Relaxed structures: PdTe2

The amount of I in PdTe2 was varied, by putting it in place of one Te atom in cells of 27, 18 and 9 atoms. In each cell the atoms and the lattice relaxed.

PdTe2 (P-3m1), relaxed in HSE06 (our DFT code):
{"group": "P-3m1", "cell": {"a": 4.054, "c": 5.165}, "sites": [["Pd", "1a", 0, 0, 0], ["Te", "2d", "1/3", "2/3", 0.2609]]}

I substituting for Te in PdTe2 (P-3m1), 5.56% I, relaxed in r2SCAN (our DFT code):
{"group": "R3m", "cell": {"a": 12.218, "c": 15.86}, "sites": [["I", "3a", 0, 0, 0.1302], ["Pd", "9b", 0.1081, 0.5541, 0.8919], ["Pd", "9b", 0.1103, 0.2207, 0.5545], ["Pd", "9b", 0.1108, 0.5554, 0.5553], ["Te", "3a", 0, 0, 0.4659], ["Te", "3a", 0, 0, 0.7992], ["Te", "9b", 0.22, 0.11, 0.6423], ["Te", "9b", 0.2202, 0.4404, 0.6393], ["Te", "9b", 0.2209, 0.4418, 0.9783], ["Te", "18c", 0.0002, 0.3344, 0.8034]]}

I substituting for Te in PdTe2 (P-3m1), 5.56% I, relaxed in PBEsol (our DFT code):
{"group": "R3m", "cell": {"a": 12.133, "c": 15.292}, "sites": [["I", "3a", 0, 0, 0.1294], ["Pd", "9b", 0.1093, 0.5546, 0.891], ["Pd", "9b", 0.1104, 0.2209, 0.5547], ["Pd", "9b", 0.1111, 0.2222, 0.8889], ["Te", "3a", 0, 0, 0.4649], ["Te", "3a", 0, 0, 0.7981], ["Te", "9b", 0.2201, 0.4402, 0.642], ["Te", "9b", 0.221, 0.442, 0.9797], ["Te", "9b", 0.2212, 0.1106, 0.6444], ["Te", "18c", 0.0003, 0.334, 0.8008]]}

I substituting for Te in PdTe2 (P-3m1), 5.56% I, relaxed in HSE06 (our DFT code):
{"group": "R3m", "cell": {"a": 12.183, "c": 15.563}, "sites": [["I", "3a", 0, 0, 0.7954], ["Pd", "9b", 0.1088, 0.5544, 0.5582], ["Pd", "9b", 0.1102, 0.2204, 0.2213], ["Pd", "9b", 0.1109, 0.5555, 0.222], ["Te", "3a", 0, 0, 0.1318], ["Te", "3a", 0, 0, 0.4646], ["Te", "9b", 0.2196, 0.1098, 0.3093], ["Te", "9b", 0.2203, 0.4405, 0.3061], ["Te", "9b", 0.221, 0.442, 0.645], ["Te", "18c", 0.0001, 0.3343, 0.4705]]}

I substituting for Te in PdTe2 (P-3m1), 8.33% I, relaxed in r2SCAN (our DFT code):
{"group": "P31m", "cell": {"a": 7.048, "c": 10.749}, "sites": [["I", "1a", 0, 0, 0.8586], ["Pd", "3c", 0, 0.6638, 0.0077], ["Pd", "3c", 0, 0.6675, 0.4951], ["Te", "1a", 0, 0, 0.3619], ["Te", "2b", "1/3", "2/3", 0.3703], ["Te", "2b", "1/3", "2/3", 0.8813], ["Te", "3c", 0, 0.3315, 0.1349], ["Te", "3c", 0, 0.3383, 0.6211]]}

I substituting for Te in PdTe2 (P-3m1), 8.33% I, relaxed in PBEsol (our DFT code):
{"group": "P31m", "cell": {"a": 7.007, "c": 10.245}, "sites": [["I", "1a", 0, 0, 0.8597], ["Pd", "3c", 0, 0.6648, 0.0038], ["Pd", "3c", 0, 0.6679, 0.4981], ["Te", "1a", 0, 0, 0.3631], ["Te", "2b", "1/3", "2/3", 0.3668], ["Te", "2b", "1/3", "2/3", 0.8711], ["Te", "3c", 0, 0.3347, 0.1364], ["Te", "3c", 0, 0.3399, 0.6289]]}

I substituting for Te in PdTe2 (P-3m1), 8.33% I, relaxed in HSE06 (our DFT code):
{"group": "P31m", "cell": {"a": 7.032, "c": 10.559}, "sites": [["I", "1a", 0, 0, 0.8534], ["Pd", "3c", 0, 0.6649, 0.0074], ["Pd", "3c", 0, 0.6677, 0.4953], ["Te", "1a", 0, 0, 0.3587], ["Te", "2b", "1/3", "2/3", 0.3724], ["Te", "2b", "1/3", "2/3", 0.8835], ["Te", "3c", 0, 0.3284, 0.1348], ["Te", "3c", 0, 0.3371, 0.6212]]}

I substituting for Te in PdTe2 (P-3m1), 16.7% I, relaxed in r2SCAN (our DFT code):
9
Lattice="-2.0336 -3.5223 -5.4706 4.0672 0 -5.4706 2.0336 -3.5223 5.4706" pbc="T T T"
Pd 2.021 -3.503 -5.498
Pd 4.056 -0.021 -5.498
Te 0 -4.696 -4.097
Te 2.034 -1.174 -4.141
I 4.067 -4.696 -3.931
Te 1.99 -5.888 -1.387
Te 0.037 -2.377 -1.387
Te 4.074 -2.301 -1.387
Pd 2.057 -3.521 -0.027

I substituting for Te in PdTe2 (P-3m1), 16.7% I, relaxed in PBEsol (our DFT code):
9
Lattice="-2.0226 -3.5032 -5.19 4.0451 0 -5.19 2.0226 -3.5032 5.19" pbc="T T T"
Pd 2.016 -3.486 -5.211
Te 2.023 -1.168 -3.859
Te 0 -4.671 -3.824
I 4.045 -4.671 -3.726
Te 1.984 -5.862 -1.366
Te 0.04 -2.357 -1.366
Te 4.044 -2.29 -1.366
Pd 2.041 -3.506 -0.021
Pd 6.056 -3.518 -0.021

I substituting for Te in PdTe2 (P-3m1), 16.7% I, relaxed in LDA (Quantum ESPRESSO):
9
Lattice="-2.015 -3.4901 -5.123 4.03 0 -5.123 2.015 -3.4901 5.123" pbc="T T T"
Pd 2.012 -3.477 -5.139
Te 2.015 -1.163 -3.781
Te 0 -4.653 -3.746
I 4.03 -4.653 -3.688
Te 1.983 -5.842 -1.369
Te 0.038 -2.342 -1.369
Te 4.024 -2.286 -1.369
Pd 2.027 -3.494 -0.016
Pd 6.035 -3.499 -0.016

I substituting for Te in PdTe2 (P-3m1), 16.7% I, relaxed in HSE06 (our DFT code):
9
Lattice="-2.0293 -3.5149 -5.3327 4.0586 0 -5.3327 2.0293 -3.5149 5.3327" pbc="T T T"
Pd 2.023 -3.496 -5.355
Te 0 -4.686 -3.986
Te 2.029 -1.172 -4.033
I 4.059 -4.686 -3.817
Te 1.98 -5.877 -1.365
Te 0.041 -2.376 -1.365
Te 4.067 -2.291 -1.365
Pd 2.049 -3.519 -0.022
Pd 6.074 -3.53 -0.022
